Relaxed structures: ScTiC2

In ScTiC2, every Ti atom was replaced by Mn, Zr, Hf or Ta. Each began in the structure of ScTiC2, and the atoms and the lattice relaxed within its symmetry.

ScZrC2 (R-3m), held on the lattice of ScTiC2, relaxed in PBEsol (VASP):
{"group": "R-3m", "cell": {"a": 3.136, "c": 15.575}, "sites": [["C", "6c", 0, 0, 0.2498], ["Sc", "3b", 0, 0, 0.5], ["Zr", "3a", 0, 0, 0]]}
